Relaxed structures from a DFT study of interstitial Ag in Si3N4 (P31c)

They can include metastable forms and reference structures, such as a clean host or a free molecule. Learned potentials proposed many of the starting structures, and made any amorphous part.

A periodic cell (AgN48Si36, charge +1), relaxed in DD-RSH-CAM:
85
Lattice="3.8763 -6.7139 5.6197 -7.7525 0 5.6197 -3.8763 -6.7139 -5.6197" pbc="T T T"
N -3.886 -6.71 -3.987
N -2.688 -8.869 -2.614
N -6.325 -6.691 -2.602
N -2.612 -4.616 -2.608
N -1.701 -11.114 -1.276
N -5.04 -9.339 -1.278
N -8.779 -6.412 -1.278
N -1.023 -6.404 -1.277
N -5.555 -4.403 -1.276
N -1.167 -2.611 -1.276
Si -3.572 -8.419 -1.176
N -3.874 -6.72 -1.176
Si -5.502 -6.136 -1.181
Si -2.565 -5.591 -1.173
Si -1.369 -10.001 0.016
Si -6.183 -9.608 -0.007
Si -7.973 -7.266 -0.008
Si -0.226 -7.247 0.016
Si -5.222 -3.276 0.003
Si -2.31 -2.886 0.003
N -2.624 -8.822 0.201
N -6.327 -6.752 0.2
N -2.682 -4.574 0.205
N -1.153 -10.803 1.537
N -5.577 -9.031 1.548
N -8.777 -7.031 1.547
N -1.028 -7.033 1.538
N -5.042 -4.1 1.533
N -1.686 -2.318 1.532
Si 0.314 -11.727 1.636
Si -10.34 -7.836 1.622
Si -2.562 -7.841 1.635
Si -5.494 -7.275 1.621
N -3.871 -6.713 1.633
Si -3.565 -5.009 1.632
Si -1.638 -0.585 1.632
N -3.851 -11.209 2.5
N -0.03 -4.493 2.5
N -7.755 -4.446 2.5
Si -4.093 -12.889 2.809
Si -2.294 -10.544 2.82
Si -5.173 -10.179 2.81
Si -0.233 -6.175 2.82
Si -7.985 -6.106 2.809
Si 1.523 -3.864 2.809
Si -6.179 -3.816 2.808
Si -9.109 -3.43 2.819
Si -1.365 -3.445 2.808
N -6.486 -11.323 3.005
Ag -7.754 -8.955 2.97
N -2.693 -8.862 3.011
N -6.338 -6.671 3.005
N 1.422 -6.67 3.011
N -2.634 -4.61 3.019
N -6.553 -2.134 3.018
N -5.035 -9.345 4.343
N -1.037 -6.42 4.344
N -5.569 -4.399 4.342
Si -6.434 -12.313 4.443
Si -3.56 -8.417 4.446
N -3.885 -6.719 4.444
Si -5.507 -6.131 4.443
Si 2.242 -6.141 4.446
Si -2.565 -5.6 4.44
Si -7.445 -1.699 4.439
N -7.754 -8.954 5.301
N -0.002 -8.954 5.323
N -3.879 -2.241 5.332
Si -6.164 -9.615 5.635
Si -0.228 -7.273 5.622
Si -5.232 -3.274 5.611
N -6.559 -11.292 5.822
N -2.621 -8.823 5.824
N -6.33 -6.75 5.822
N 1.421 -6.752 5.823
N -2.686 -4.577 5.821
N -6.499 -2.105 5.821
N -5.578 -9.026 7.157
N -1.031 -7.017 7.152
Si -3.555 -5.038 7.241
N -5.034 -4.087 7.166
Si -2.556 -7.841 7.252
Si -5.511 -7.294 7.256
N -3.88 -6.725 7.253
N -3.878 -6.711 10.064

A periodic cell (AgN48Si36, net moment 1 μB), relaxed in DD-RSH-CAM:
85
Lattice="3.8763 -6.7139 5.6197 -7.7525 0 5.6197 -3.8763 -6.7139 -5.6197" pbc="T T T"
N -3.898 -6.708 -3.989
N -2.746 -8.856 -2.635
N -6.335 -6.683 -2.606
N -2.624 -4.61 -2.607
N -1.7 -11.114 -1.269
N -5.053 -9.33 -1.283
N -8.78 -6.427 -1.282
N -1.023 -6.404 -1.269
N -5.564 -4.403 -1.274
N -1.163 -2.62 -1.274
Si -3.583 -8.415 -1.179
N -3.882 -6.713 -1.174
Si -5.512 -6.135 -1.181
Si -2.564 -5.591 -1.176
Si -1.366 -10.001 0.029
Si -6.175 -9.602 0.004
Si -7.983 -7.262 0.004
Si -0.227 -7.249 0.029
Si -5.221 -3.276 -0.002
Si -2.311 -2.885 -0.002
N -2.618 -8.811 0.193
N -6.332 -6.752 0.201
N -2.684 -4.569 0.2
N -1.176 -10.827 1.543
N -5.46 -9.025 1.494
N -1.037 -7.001 1.543
N -8.84 -6.932 1.495
N -5.034 -4.092 1.529
N -1.697 -2.315 1.529
Si 0.308 -11.729 1.633
Si -10.341 -7.821 1.614
Si -2.561 -7.835 1.633
Si -5.48 -7.281 1.614
N -3.862 -6.703 1.631
Si -3.559 -5.005 1.632
Si -1.644 -0.582 1.632
N -3.871 -11.2 2.517
N -7.753 -4.467 2.516
N -0.014 -4.482 2.516
Si -4.108 -12.879 2.808
Si -2.311 -10.545 2.821
Si -5.215 -10.162 2.805
Si -0.226 -6.16 2.821
Si -7.979 -6.149 2.805
Si -6.179 -3.833 2.808
Si 1.557 -3.837 2.805
Si -9.1 -3.444 2.821
Si -1.349 -3.436 2.808
N -6.468 -11.381 2.984
Ag -7.755 -8.954 3.019
N -2.682 -8.856 3.013
N 1.423 -6.683 3.012
N -6.298 -6.627 2.984
N -2.621 -4.606 3.014
N -6.555 -2.146 3.014
N -1.032 -6.413 4.345
N -5.555 -4.393 4.337
Si -6.431 -12.326 4.441
N -5.037 -9.344 4.351
Si -3.562 -8.418 4.444
N -3.874 -6.715 4.446
Si -5.498 -6.123 4.441
Si 2.242 -6.14 4.444
Si -2.559 -5.592 4.439
Si -7.441 -1.708 4.439
N -0.002 -8.954 5.311
N -7.755 -8.954 5.433
N -3.879 -2.24 5.361
Si -6.167 -9.612 5.649
Si -0.228 -7.274 5.618
Si -5.23 -3.285 5.623
N -6.571 -11.291 5.812
N -2.617 -8.825 5.82
N -6.324 -6.76 5.813
N 1.417 -6.755 5.82
N -2.682 -4.574 5.821
N -6.498 -2.11 5.821
N -1.028 -7.027 7.148
N -5.088 -4.193 7.114
N -5.546 -9.035 7.163
Si -3.568 -5.047 7.234
Si -2.556 -7.848 7.252
Si -5.507 -7.298 7.252
N -3.876 -6.738 7.25
N -3.88 -6.721 10.065

A periodic cell (AgN48Si36, charge -1), relaxed in DD-RSH-CAM:
85
Lattice="3.8763 -6.7139 5.6197 -7.7525 0 5.6197 -3.8763 -6.7139 -5.6197" pbc="T T T"
N -3.875 -6.732 -3.966
N -2.689 -8.879 -2.587
N -6.327 -6.689 -2.576
N -2.594 -4.624 -2.607
N -8.994 -6.663 -1.425
N -1.698 -11.126 -1.269
N -5.016 -9.35 -1.258
N -5.394 -4.415 -1.308
Si -3.551 -8.429 -1.152
N -3.828 -6.73 -1.178
N -1.008 -6.432 -1.241
Si -2.539 -5.605 -1.168
N -1.17 -2.601 -1.249
Si -5.469 -6.168 -1.146
Si -1.338 -10.012 0.012
Si -6.192 -9.501 0.029
Si -0.204 -7.282 0.023
Si -7.92 -7.018 0.014
Si -5.18 -3.297 0.013
Si -2.293 -2.889 0.029
N -2.601 -8.837 0.227
N -6.109 -7.015 0.183
N -2.665 -4.58 0.218
Ag -7.708 -4.506 0.177
N -1.161 -10.833 1.541
Si 0.316 -11.752 1.643
N -5.515 -9.081 1.595
N -8.774 -7.054 1.603
N -1 -7.042 1.554
N -5.01 -4.106 1.562
N -1.682 -2.321 1.558
Si -10.296 -7.852 1.655
Si -2.523 -7.865 1.66
Si -5.425 -7.36 1.68
N -3.812 -6.733 1.694
Si -3.532 -5.031 1.655
Si -1.631 -0.585 1.661
N 0.007 -4.489 2.513
N -3.863 -11.231 2.587
N -7.733 -4.484 2.682
Si -2.281 -10.581 2.84
Si -7.956 -6.193 2.847
Si -0.219 -6.164 2.824
Si 1.574 -3.836 2.815
Si -1.325 -3.441 2.837
Si -4.125 -12.925 2.855
Si -5.211 -10.193 2.851
Si -6.148 -3.837 2.864
Si -9.09 -3.441 2.863
N -6.514 -11.319 3.028
N -2.658 -8.887 3.04
N -6.284 -6.67 3.023
N 1.423 -6.69 3.025
N -2.593 -4.611 3.027
N -6.586 -2.169 3.012
Si -6.479 -12.364 4.411
N -5.041 -9.302 4.358
N -1.02 -6.409 4.356
N -5.499 -4.386 4.378
Si -3.541 -8.405 4.453
N -3.847 -6.707 4.476
Si -5.477 -6.125 4.466
Si 2.224 -6.146 4.464
Si -2.544 -5.563 4.473
Si -7.427 -1.702 4.465
N -7.747 -8.965 5.345
N 0.018 -8.953 5.346
N -3.877 -2.137 5.379
Si -6.188 -9.621 5.635
Si -0.218 -7.272 5.631
Si -5.176 -3.215 5.643
N -6.622 -11.309 5.794
N -2.591 -8.827 5.832
N -6.306 -6.766 5.838
N -2.691 -4.522 5.829
N 1.42 -6.753 5.85
N -6.516 -2.126 5.852
N -1.021 -7.022 7.14
N -5.552 -9.051 7.172
N -5.034 -4.092 7.162
Si -2.543 -7.836 7.282
Si -5.489 -7.303 7.272
N -3.863 -6.712 7.268
Si -3.558 -4.995 7.253
N -3.928 -6.735 10.08

A periodic cell (AgN48Si36, charge -2, net moment 1 μB), relaxed in DD-RSH-CAM:
85
Lattice="3.8763 -6.7139 5.6197 -7.7525 0 5.6197 -3.8763 -6.7139 -5.6197" pbc="T T T"
N -3.889 -6.681 -3.99
N -3.406 -9.015 -2.68
N -6.329 -6.649 -2.614
N -2.611 -4.58 -2.611
N -1.727 -11.111 -1.256
N -8.788 -6.392 -1.319
N -5.585 -4.374 -1.276
N -1.155 -2.588 -1.253
N -5.166 -9.323 -1.153
N -0.954 -6.295 -1.236
Si -5.516 -6.11 -1.181
Si -2.557 -5.61 -1.207
Si -3.713 -8.406 -1.126
N -3.906 -6.685 -1.127
Si -1.373 -9.98 -0.003
Si -7.996 -7.197 0.007
Si -0.212 -7.214 0.024
Si -5.217 -3.266 0.008
Si -2.317 -2.877 0.01
Si -6.267 -9.595 0.073
N -2.632 -8.786 0.179
N -6.319 -6.733 0.192
N -2.701 -4.563 0.177
N -8.784 -6.698 1.41
N -1.163 -10.772 1.541
N -1.028 -7.029 1.544
N -5.015 -4.064 1.549
N -1.762 -2.294 1.525
Si 0.313 -11.734 1.627
N -5.598 -8.993 1.59
Si -2.566 -7.815 1.626
Si -5.502 -7.241 1.631
Si -1.606 -0.571 1.625
N -3.868 -6.682 1.651
Si -3.509 -4.968 1.656
Si -10.207 -7.823 1.915
N -3.884 -11.171 2.505
N 0.042 -4.544 2.493
N -7.722 -4.384 2.544
Si -4.095 -12.864 2.792
Si -2.311 -10.521 2.809
Si -5.229 -10.149 2.828
Si -0.212 -6.168 2.821
Si -7.982 -6.059 2.781
Si -6.15 -3.773 2.841
Si 1.599 -3.708 2.781
Si -9.095 -3.403 2.843
Si -1.137 -3.313 2.829
N -6.512 -11.32 2.997
Ag -8.025 -8.853 2.985
N -2.704 -8.837 3.013
N 1.423 -6.732 3.041
N -6.324 -6.615 3.012
N -2.546 -4.568 3.006
N -6.52 -2.099 3.07
N -1.035 -6.418 4.345
Si -6.447 -12.297 4.445
N -5.039 -9.322 4.362
Si 2.233 -6.122 4.45
Si -2.54 -5.541 4.419
N -5.55 -4.361 4.353
Si -3.563 -8.385 4.456
N -3.868 -6.683 4.452
Si -5.496 -6.089 4.465
Si -7.416 -1.679 4.529
N -0.013 -8.945 5.29
N -7.751 -8.922 5.385
N -3.935 -2.202 5.431
Si -0.221 -7.266 5.612
Si -6.176 -9.584 5.655
Si -5.277 -3.258 5.694
N -6.582 -11.253 5.805
N -2.62 -8.816 5.836
N -6.304 -6.774 5.822
N 1.41 -6.739 5.827
N -2.685 -4.578 5.845
N -6.503 -2.066 5.918
N -5.131 -4.348 7.04
N -1.022 -7.016 7.142
N -5.552 -9.016 7.168
Si -3.595 -5.062 7.228
Si -2.541 -7.845 7.281
Si -5.495 -7.281 7.272
N -3.855 -6.755 7.275
N -3.883 -6.695 10.074

A periodic cell (AgN48Si36, charge -3), relaxed in DD-RSH-CAM:
85
Lattice="3.8763 -6.7139 5.6197 -7.7525 0 5.6197 -3.8763 -6.7139 -5.6197" pbc="T T T"
N -4.158 -6.792 -4.1
Si -2.774 -7.803 -3.923
Si -3.333 -5.244 -3.927
N -2.896 -8.951 -2.641
N -6.401 -6.719 -2.618
N -2.76 -4.377 -2.478
N -1.704 -11.127 -1.286
N -5.074 -9.357 -1.271
N -3.816 -6.728 -1.268
N -8.778 -6.398 -1.262
Si -5.439 -6.175 -1.27
Si -2.48 -5.602 -1.258
N -5.592 -4.44 -1.299
N -1.162 -2.593 -1.261
Si -3.597 -8.437 -1.167
N -0.949 -6.324 -1.222
Si -1.319 -10.044 0.048
Si -6.209 -9.551 0.013
Si -0.217 -7.226 -0.024
Si -5.25 -3.325 -0.018
Si -2.357 -2.933 -0.044
N -6.107 -6.882 0.084
N -2.608 -8.856 0.186
Si -7.851 -7.098 0.176
N -2.704 -4.602 0.187
N -1.13 -10.871 1.534
N -5.452 -9.04 1.512
N -0.997 -7.074 1.543
N -5.053 -4.111 1.519
N -1.818 -2.365 1.517
Si -2.53 -7.871 1.613
Si -5.435 -7.273 1.611
N -3.798 -6.73 1.613
Si -3.563 -5.022 1.61
Si -1.813 -0.628 1.589
N -9.738 -6.379 1.988
N -3.873 -11.214 2.499
Si -8.066 -6.369 2.459
N -7.808 -4.51 2.478
N -0.051 -4.527 2.504
Si -4.142 -12.889 2.832
Si -2.275 -10.58 2.768
Si -5.193 -10.167 2.796
Si -0.244 -6.2 2.806
Si -6.246 -3.916 2.805
Si 1.511 -3.871 2.8
Si -9.111 -3.45 2.831
Si -1.368 -3.438 2.804
Ag -7.878 -8.841 2.877
N -6.188 -6.488 2.914
N -6.496 -11.325 2.988
N -2.688 -8.885 3.002
N 1.419 -6.677 2.997
N -2.647 -4.605 3.011
N -6.582 -2.179 3.014
N -5.043 -9.34 4.335
N -1.081 -6.432 4.32
Si -3.57 -8.415 4.426
Si 2.231 -6.154 4.446
Si -5.51 -6.085 4.41
Si -2.59 -5.577 4.432
N -5.565 -4.345 4.37
Si -6.423 -12.309 4.45
N -3.876 -6.712 4.456
Si -7.436 -1.698 4.456
N -0.052 -8.981 5.281
N -7.752 -8.948 5.366
N -3.884 -2.16 5.379
Si -6.184 -9.61 5.643
Si -0.306 -7.309 5.588
Si -5.225 -3.201 5.648
N -6.597 -11.265 5.784
N -2.631 -8.838 5.809
N -6.303 -6.763 5.794
N 1.308 -6.772 5.763
N -2.71 -4.55 5.814
N -6.518 -2.073 5.861
N -5.543 -9.019 7.149
N -1.064 -7.041 7.144
N -5.094 -4.172 7.13
Si -5.508 -7.297 7.23
N -3.875 -6.728 7.249
Si -3.578 -5.031 7.233
Si -2.583 -7.878 7.262
N -3.882 -6.708 10.033

A periodic cell (AgN48Si36, charge -4, net moment 1 μB), relaxed in DD-RSH-CAM:
85
Lattice="3.8763 -6.7139 5.6197 -7.7525 0 5.6197 -3.8763 -6.7139 -5.6197" pbc="T T T"
N -4.047 -6.779 -4.183
Si -3.364 -5.181 -3.894
N -2.765 -8.899 -2.673
N -6.356 -6.718 -2.65
N -2.864 -4.206 -2.469
Si -2.477 -5.664 -1.457
N -1.694 -11.129 -1.296
N -5.075 -9.352 -1.303
N -8.764 -6.402 -1.305
N -5.629 -4.453 -1.291
N -1.226 -2.522 -1.3
Si -3.578 -8.425 -1.237
N -3.887 -6.737 -1.231
N -0.862 -6.288 -1.151
Si -5.523 -6.21 -1.203
Si -2.364 -2.959 -0.067
Si -1.334 -10.038 0.027
Si -6.244 -9.538 -0.019
Si -0.176 -7.23 0.019
Si -5.249 -3.337 -0.023
N -6.293 -6.865 0.146
N -2.708 -4.633 0.128
N -2.613 -8.849 0.162
Si -8.178 -7.213 0.323
N -1.142 -10.86 1.516
N -5.529 -9.041 1.521
Si -10.245 -7.687 1.523
N -5.056 -4.131 1.513
N -1.803 -2.371 1.497
Si -2.55 -7.872 1.594
Si -5.506 -7.264 1.602
N -0.991 -7.093 1.561
N -3.84 -6.749 1.603
Si -3.552 -5.047 1.556
Si -1.706 -0.628 1.566
N -3.869 -11.22 2.462
N -9.83 -6.246 2.46
N -0.04 -4.519 2.507
N -7.813 -4.435 2.545
Si -8.07 -6.21 2.651
Si -4.108 -12.907 2.817
Si -2.278 -10.591 2.766
Si -5.189 -10.182 2.783
Si -0.228 -6.195 2.812
Si -6.222 -3.886 2.812
Si 1.516 -3.843 2.787
Si -9.167 -3.388 2.836
Si -1.38 -3.449 2.776
Ag -7.86 -8.784 2.879
N -6.5 -11.313 3.003
N -2.688 -8.891 2.986
N 1.433 -6.678 2.992
N -6.195 -6.527 2.971
N -2.639 -4.638 2.981
N -6.56 -2.165 3.007
N -5.027 -9.352 4.323
N -1.052 -6.43 4.325
N -5.518 -4.391 4.338
Si -3.551 -8.431 4.42
Si 2.256 -6.159 4.44
Si -5.471 -6.109 4.42
Si -2.569 -5.584 4.425
Si -6.4 -12.346 4.459
N -3.843 -6.732 4.46
Si -7.452 -1.74 4.457
N -7.735 -8.958 5.32
N -0.059 -8.984 5.295
N -3.946 -2.22 5.388
Si -6.161 -9.631 5.63
Si -0.269 -7.311 5.593
Si -5.293 -3.259 5.63
N -6.538 -11.295 5.813
N -2.63 -8.848 5.81
N -6.265 -6.765 5.813
N 1.345 -6.771 5.764
N -2.688 -4.558 5.806
N -6.69 -2.329 5.831
N -5.523 -9.002 7.116
N -1.045 -7.04 7.129
N -5.069 -4.166 7.145
Si -5.475 -7.289 7.237
N -3.849 -6.722 7.243
Si -3.557 -5.024 7.235
Si -2.56 -7.875 7.256
N -3.867 -6.729 10.008

A periodic cell (AgN48Si36, charge -5), relaxed in DD-RSH-CAM:
85
Lattice="3.8763 -6.7139 5.6197 -7.7525 0 5.6197 -3.8763 -6.7139 -5.6197" pbc="T T T"
N -4.026 -6.792 -4.188
Si -3.352 -5.197 -3.891
N -2.893 -8.926 -2.679
N -6.349 -6.711 -2.658
N -2.872 -4.196 -2.468
Si -2.461 -5.665 -1.46
N -1.695 -11.129 -1.301
N -5.096 -9.356 -1.283
N -8.769 -6.4 -1.322
N -5.633 -4.453 -1.287
N -1.238 -2.502 -1.301
Si -3.611 -8.426 -1.222
N -3.878 -6.732 -1.226
Si -5.513 -6.215 -1.204
N -0.857 -6.268 -1.136
Si -2.364 -2.957 -0.065
Si -1.335 -10.039 0.025
Si -6.264 -9.517 -0.007
Si -0.177 -7.228 0.011
Si -5.247 -3.337 -0.021
N -6.241 -6.911 0.129
N -2.709 -4.627 0.132
N -2.614 -8.849 0.161
Si -8.191 -7.182 0.399
N -1.149 -10.868 1.511
N -5.494 -9.049 1.517
N -5.053 -4.124 1.516
N -1.808 -2.368 1.496
Si -2.541 -7.876 1.596
Si -10.194 -7.727 1.569
Si -5.484 -7.275 1.595
N -0.983 -7.108 1.566
N -3.819 -6.746 1.611
Si -3.544 -5.04 1.564
Si -1.689 -0.625 1.565
N -3.87 -11.219 2.462
N -9.835 -6.24 2.478
N -0.04 -4.536 2.509
Si -8.065 -6.201 2.557
N -7.814 -4.412 2.564
Si -4.106 -12.907 2.818
Si -2.28 -10.598 2.764
Si -5.198 -10.185 2.78
Si -0.228 -6.204 2.812
Si -6.221 -3.879 2.82
Si 1.512 -3.835 2.78
Si -9.171 -3.382 2.843
Si -1.351 -3.432 2.783
Ag -7.901 -8.764 2.875
N -6.184 -6.52 2.946
N -6.513 -11.309 3
N -2.684 -8.896 2.99
N 1.433 -6.686 2.991
N -2.626 -4.628 2.981
N -6.551 -2.156 3.008
N -5.028 -9.354 4.323
N -1.055 -6.43 4.327
N -5.505 -4.39 4.334
Si -3.553 -8.43 4.42
Si 2.259 -6.161 4.436
Si -5.477 -6.106 4.405
Si -2.571 -5.573 4.424
Si -6.393 -12.348 4.455
N -3.844 -6.73 4.455
Si -7.45 -1.74 4.461
N -7.735 -8.963 5.346
N -0.06 -8.981 5.293
N -3.955 -2.206 5.382
Si -6.163 -9.632 5.634
Si -0.267 -7.308 5.592
Si -5.291 -3.252 5.635
N -6.539 -11.296 5.814
N -2.63 -8.848 5.81
N -6.261 -6.774 5.801
N 1.348 -6.77 5.763
N -2.695 -4.553 5.808
N -6.707 -2.357 5.821
N -5.519 -8.999 7.116
N -1.041 -7.039 7.124
N -5.099 -4.21 7.128
Si -5.474 -7.287 7.23
N -3.846 -6.723 7.24
Si -3.569 -5.02 7.231
Si -2.557 -7.871 7.256
N -3.865 -6.726 10.005

A periodic cell (AgN48Si36, charge -3, net moment 2 μB), relaxed in DD-RSH-CAM:
85
Lattice="3.8763 -6.7139 5.6197 -7.7525 0 5.6197 -3.8763 -6.7139 -5.6197" pbc="T T T"
N -4.056 -6.789 -4.152
Si -3.374 -5.177 -3.902
N -2.775 -8.917 -2.645
N -6.363 -6.725 -2.641
N -2.844 -4.23 -2.472
Si -2.477 -5.664 -1.445
N -1.699 -11.131 -1.293
N -5.069 -9.364 -1.297
N -8.773 -6.404 -1.284
N -5.617 -4.451 -1.292
N -1.194 -2.541 -1.281
Si -3.585 -8.437 -1.207
N -3.873 -6.745 -1.235
N -0.866 -6.303 -1.18
Si -5.5 -6.2 -1.222
Si -2.359 -2.963 -0.062
Si -1.336 -10.041 0.03
Si -6.227 -9.563 -0.021
Si -0.186 -7.23 0.014
Si -5.247 -3.331 -0.022
N -6.255 -6.861 0.136
N -2.701 -4.639 0.128
N -2.617 -8.856 0.177
Si -8.052 -7.196 0.243
N -1.136 -10.865 1.519
N -5.534 -9.045 1.52
N -5.057 -4.13 1.515
N -1.798 -2.375 1.5
Si -2.548 -7.874 1.604
Si -10.315 -7.738 1.629
Si -5.485 -7.275 1.6
N -0.998 -7.09 1.555
N -3.839 -6.747 1.608
Si -3.551 -5.043 1.557
Si -1.725 -0.634 1.572
N -9.813 -6.267 2.409
N -3.868 -11.224 2.475
N -0.045 -4.522 2.501
N -7.809 -4.428 2.522
Si -8.076 -6.182 2.625
Si -4.112 -12.908 2.821
Si -2.277 -10.59 2.769
Si -5.185 -10.182 2.786
Si -0.234 -6.199 2.81
Si -6.224 -3.861 2.805
Si 1.513 -3.864 2.793
Si -1.385 -3.456 2.78
Si -9.16 -3.383 2.837
Ag -7.864 -8.792 2.893
N -6.497 -11.315 2.996
N -2.692 -8.893 2.991
N 1.429 -6.675 2.992
N -6.249 -6.567 2.954
N -2.645 -4.637 2.983
N -6.557 -2.149 3.014
N -5.035 -9.353 4.324
N -1.064 -6.436 4.323
N -5.551 -4.385 4.339
Si -6.414 -12.324 4.448
Si -3.561 -8.43 4.422
N -3.871 -6.73 4.442
Si 2.246 -6.157 4.442
Si -5.502 -6.112 4.411
Si -2.582 -5.593 4.419
Si -7.444 -1.709 4.457
N -7.742 -8.959 5.314
N -0.053 -8.985 5.296
N -3.916 -2.217 5.358
Si -6.166 -9.626 5.633
Si -0.275 -7.311 5.593
Si -5.264 -3.247 5.625
N -6.545 -11.293 5.811
N -2.631 -8.843 5.809
N -6.28 -6.76 5.81
N 1.342 -6.772 5.768
N -2.696 -4.567 5.803
N -6.603 -2.206 5.842
N -5.534 -8.999 7.122
N -1.048 -7.037 7.134
N -5.068 -4.15 7.142
Si -5.485 -7.287 7.234
N -3.858 -6.721 7.241
Si -3.562 -5.027 7.231
Si -2.565 -7.867 7.252
N -3.872 -6.713 10.016

A periodic cell (AgN48Si36, atomic moments summing to 0.6 μB), relaxed in r2SCAN:
85
Lattice="3.8763 -6.7139 5.6197 -7.7525 0 5.6197 -3.8763 -6.7139 -5.6197" pbc="T T T"
N -3.877 -6.719 -3.979
N -2.663 -8.854 -2.599
N -6.329 -6.693 -2.6
N -2.623 -4.613 -2.608
N -1.696 -11.115 -1.285
N -5.026 -9.34 -1.285
N -8.84 -6.502 -1.325
N -1.028 -6.423 -1.265
N -5.448 -4.407 -1.326
N -1.171 -2.606 -1.268
Si -3.553 -8.427 -1.172
N -3.854 -6.728 -1.175
Si -5.472 -6.149 -1.194
Si -2.553 -5.595 -1.172
Si -1.346 -9.993 -0.009
Si -6.173 -9.6 -0.01
Si -7.969 -7.263 -0.009
Si -0.215 -7.27 0.007
Si -5.225 -3.272 -0.009
Si -2.308 -2.889 0.006
N -2.626 -8.835 0.214
N -6.287 -6.789 0.183
N -2.664 -4.58 0.212
Ag -7.748 -4.476 0.202
N -1.165 -10.809 1.523
N -5.552 -9.036 1.521
N -8.769 -7.031 1.541
N -1.024 -7.023 1.532
N -5.025 -4.079 1.542
N -1.689 -2.312 1.531
Si 0.299 -11.73 1.635
Si -10.311 -7.839 1.639
Si -2.553 -7.839 1.632
Si -5.489 -7.308 1.636
N -3.866 -6.713 1.642
Si -3.555 -5.011 1.639
Si -1.633 -0.581 1.633
N -3.872 -11.189 2.531
N 0.003 -4.475 2.481
N -7.75 -4.475 2.613
Si -4.1 -12.886 2.807
Si -2.289 -10.536 2.807
Si -5.229 -10.145 2.806
Si -7.971 -6.187 2.837
Si -0.22 -6.16 2.803
Si -6.157 -3.811 2.836
Si 1.573 -3.826 2.802
Si -9.121 -3.428 2.836
Si -1.344 -3.44 2.802
N -6.504 -11.31 3.02
N -2.662 -8.85 3.02
N -6.318 -6.682 3.011
N 1.42 -6.69 3.019
N -2.623 -4.595 3.02
N -6.555 -2.132 3.013
N -5.082 -9.233 4.295
N -1.021 -6.396 4.336
Si -6.461 -12.325 4.425
Si -3.562 -8.38 4.425
N -3.87 -6.688 4.445
Si -5.502 -6.129 4.447
Si 2.235 -6.134 4.446
Si -2.549 -5.578 4.447
N -5.543 -4.394 4.352
Si -7.442 -1.702 4.448
N -7.753 -8.952 5.309
N 0.004 -8.947 5.31
N -3.871 -2.24 5.309
Si -6.178 -9.605 5.61
Si -0.224 -7.261 5.611
Si -5.22 -3.266 5.626
N -6.606 -11.298 5.802
N -2.6 -8.766 5.802
N -6.325 -6.732 5.832
N 1.42 -6.731 5.834
N -2.661 -4.573 5.834
N -6.507 -2.113 5.832
N -1.023 -7.006 7.142
N -5.577 -9.029 7.16
N -5.029 -4.089 7.153
Si -2.552 -7.817 7.256
Si -5.506 -7.29 7.258
N -3.876 -6.707 7.26
Si -3.559 -5.006 7.253
N -3.896 -6.723 10.065

A periodic cell (AgN48Si36, charge -2, atomic moments summing to 0.4 μB), relaxed in r2SCAN:
85
Lattice="3.8763 -6.7139 5.6197 -7.7525 0 5.6197 -3.8763 -6.7139 -5.6197" pbc="T T T"
N -3.857 -6.71 -3.97
N -2.653 -8.859 -2.589
N -2.583 -4.606 -2.618
N -6.29 -6.671 -2.5
N -8.951 -6.622 -1.389
N -5.247 -4.241 -1.42
N -1.695 -11.108 -1.292
N -4.981 -9.39 -1.286
N -0.992 -6.388 -1.271
N -1.16 -2.601 -1.263
Si -3.569 -8.389 -1.178
N -3.848 -6.707 -1.176
Si -2.565 -5.597 -1.18
Si -5.543 -6.016 -0.896
Si -1.341 -9.978 -0.027
Si -6.181 -9.364 0.014
Si -0.201 -7.26 -0.006
Si -7.893 -7.178 -0.028
Si -5.149 -3.235 -0.032
Si -2.279 -2.866 0.031
N -6.109 -7.435 0.126
N -2.606 -8.819 0.204
Ag -7.503 -4.707 0.164
N -2.642 -4.557 0.204
N -1.136 -10.802 1.484
N -0.997 -7.033 1.53
Si 0.328 -11.73 1.639
Si -10.299 -7.844 1.65
Si -2.537 -7.833 1.63
N -8.759 -7.065 1.555
Si -3.581 -5.018 1.6
N -4.968 -3.963 1.581
N -1.668 -2.291 1.556
N -5.492 -9.14 1.651
Si -5.426 -7.422 1.688
N -3.841 -6.724 1.686
Si -1.623 -0.547 1.725
N 0.009 -4.485 2.458
N -3.812 -11.22 2.6
N -7.729 -4.459 2.573
Si -2.226 -10.52 2.81
Si -7.954 -6.183 2.803
Si -0.219 -6.157 2.81
Si -6.141 -3.783 2.835
Si 1.569 -3.822 2.797
Si -9.093 -3.423 2.84
Si -1.34 -3.447 2.816
Si -4.057 -12.914 2.882
Si -5.18 -10.228 2.881
N -6.512 -11.32 3.042
N -2.657 -8.835 3.01
N -6.294 -6.686 2.997
N 1.424 -6.693 3.039
N -2.615 -4.614 2.992
N -6.582 -2.123 3.022
Si -6.46 -12.356 4.422
N -4.991 -9.333 4.389
Si -3.519 -8.384 4.443
N -1.008 -6.373 4.354
Si -5.484 -6.13 4.44
N -5.578 -4.406 4.357
N -3.85 -6.687 4.465
Si 2.228 -6.123 4.479
Si -2.544 -5.521 4.468
Si -7.44 -1.687 4.468
N -7.727 -8.949 5.294
N 0.058 -8.881 5.341
N -3.962 -2.235 5.279
Si -6.167 -9.612 5.63
Si -0.194 -7.211 5.647
Si -5.243 -3.267 5.629
N -6.533 -11.309 5.815
N -2.581 -8.787 5.831
N -6.303 -6.746 5.83
N -2.668 -4.492 5.823
N 1.437 -6.683 5.892
N -6.555 -2.14 5.862
N -5.556 -9.022 7.166
N -0.999 -6.987 7.164
Si -3.53 -4.968 7.231
N -5.039 -4.101 7.154
Si -2.525 -7.801 7.279
Si -5.483 -7.275 7.271
N -3.855 -6.689 7.267
N -3.921 -6.716 10.093
